Relaxed structures: NbCoPd

In NbCoPd, every Co atom was replaced by Ni or Pt. Each began in the structure of NbCoPd, and the atoms and the lattice relaxed within its symmetry.

NbCoPd (Imm2), relaxed in r2SCAN+rVV10 (our DFT code):
{"group": "Imm2", "cell": {"a": 3.052, "b": 3.269, "c": 8.565}, "sites": [["Co", "2a", 0, 0, 0.6515], ["Nb", "2a", 0, 0, 0.0166], ["Pd", "2a", 0, 0, 0.3319]]}

NbCoPd (Imm2), relaxed in SCAN+rVV10 (VASP):
{"group": "Imm2", "cell": {"a": 3.039, "b": 3.277, "c": 8.532}, "sites": [["Co", "2b", 0, 0.5, 0.6514], ["Nb", "2b", 0, 0.5, 0.0161], ["Pd", "2b", 0, 0.5, 0.3324]]}

NbCoPd (Imm2), relaxed in WC (SIESTA):
{"group": "Imm2", "cell": {"a": 3.024, "b": 3.305, "c": 8.544}, "sites": [["Co", "2b", 0, 0.5, 0.6521], ["Nb", "2b", 0, 0.5, 0.0159], ["Pd", "2b", 0, 0.5, 0.3319]]}

NbNiPd (I4mm), relaxed in PBEsol (our DFT code):
{"group": "I4mm", "cell": {"a": 3.228, "c": 8.198}, "sites": [["Nb", "2a", 0, 0, 0.0084], ["Ni", "2a", 0, 0, 0.6603], ["Pd", "2a", 0, 0, 0.3314]]}

NbNiPd (I4mm), relaxed in r2SCAN+rVV10 (our DFT code):
{"group": "I4mm", "cell": {"a": 3.236, "c": 8.225}, "sites": [["Nb", "2a", 0, 0, 0.0088], ["Ni", "2a", 0, 0, 0.6598], ["Pd", "2a", 0, 0, 0.3313]]}

NbNiPd (I4mm), relaxed in SCAN+rVV10 (VASP):
{"group": "I4mm", "cell": {"a": 3.231, "c": 8.187}, "sites": [["Nb", "2a", 0, 0, 0.9916], ["Ni", "2a", 0, 0, 0.3404], ["Pd", "2a", 0, 0, 0.6679]]}

NbNiPd (I4mm), relaxed in HSE06 (our DFT code):
{"group": "I4mm", "cell": {"a": 3.246, "c": 8.183}, "sites": [["Nb", "2a", 0, 0, 0.0087], ["Ni", "2a", 0, 0, 0.6588], ["Pd", "2a", 0, 0, 0.3324]]}

NbPdPt (I4mm), relaxed in PBEsol (our DFT code):
{"group": "I4mm", "cell": {"a": 3.363, "c": 8.363}, "sites": [["Nb", "2a", 0, 0, 0.0036], ["Pd", "2a", 0, 0, 0.3349], ["Pt", "2a", 0, 0, 0.6615]]}

NbPdPt (I4mm), relaxed in r2SCAN+rVV10 (our DFT code):
{"group": "I4mm", "cell": {"a": 3.374, "c": 8.388}, "sites": [["Nb", "2a", 0, 0, 0.0038], ["Pd", "2a", 0, 0, 0.3349], ["Pt", "2a", 0, 0, 0.6612]]}

NbPdPt (I4mm), relaxed in SCAN+rVV10 (VASP):
{"group": "I4mm", "cell": {"a": 3.361, "c": 8.343}, "sites": [["Nb", "2a", 0, 0, 0.9955], ["Pd", "2a", 0, 0, 0.6652], ["Pt", "2a", 0, 0, 0.3393]]}

NbPdPt (started in I4mm), relaxed in HSE06 (our DFT code):
{"group": "Imm2", "cell": {"a": 3.374, "b": 3.378, "c": 8.376}, "sites": [["Nb", "2a", 0, 0, 0.0043], ["Pd", "2a", 0, 0, 0.3352], ["Pt", "2a", 0, 0, 0.6605]]}

NbPdPt (I4mm), relaxed in WC (SIESTA):
{"group": "I4mm", "cell": {"a": 3.367, "c": 8.394}, "sites": [["Nb", "2a", 0, 0, 0.0034], ["Pd", "2a", 0, 0, 0.335], ["Pt", "2a", 0, 0, 0.6616]]}

NbPdPt (Imm2), held on the lattice of NbCoPd, relaxed in r2SCAN (our DFT code):
{"group": "Imm2", "cell": {"a": 3.072, "b": 3.263, "c": 8.612}, "sites": [["Nb", "2b", 0, 0.5, 0.0013], ["Pd", "2b", 0, 0.5, 0.336], ["Pt", "2b", 0, 0.5, 0.6627]]}

NbPdPt (Imm2), held on the lattice of NbCoPd, relaxed in PBEsol (our DFT code):
{"group": "Imm2", "cell": {"a": 3.014, "b": 3.303, "c": 8.51}, "sites": [["Nb", "2b", 0, 0.5, 0.0007], ["Pd", "2b", 0, 0.5, 0.3355], ["Pt", "2b", 0, 0.5, 0.6638]]}

NbPdPt (Imm2), held on the lattice of NbCoPd, relaxed in r2SCAN+rVV10 (our DFT code):
{"group": "Imm2", "cell": {"a": 3.063, "b": 3.256, "c": 8.573}, "sites": [["Nb", "2b", 0, 0.5, 0.0011], ["Pd", "2b", 0, 0.5, 0.3358], ["Pt", "2b", 0, 0.5, 0.6631]]}

NbPdPt (Imm2), held on the lattice of NbCoPd, relaxed in SCAN+rVV10 (VASP):
{"group": "Imm2", "cell": {"a": 3.057, "b": 3.254, "c": 8.547}, "sites": [["Nb", "2a", 0, 0, 0.0023], ["Pd", "2a", 0, 0, 0.3357], ["Pt", "2a", 0, 0, 0.662]]}
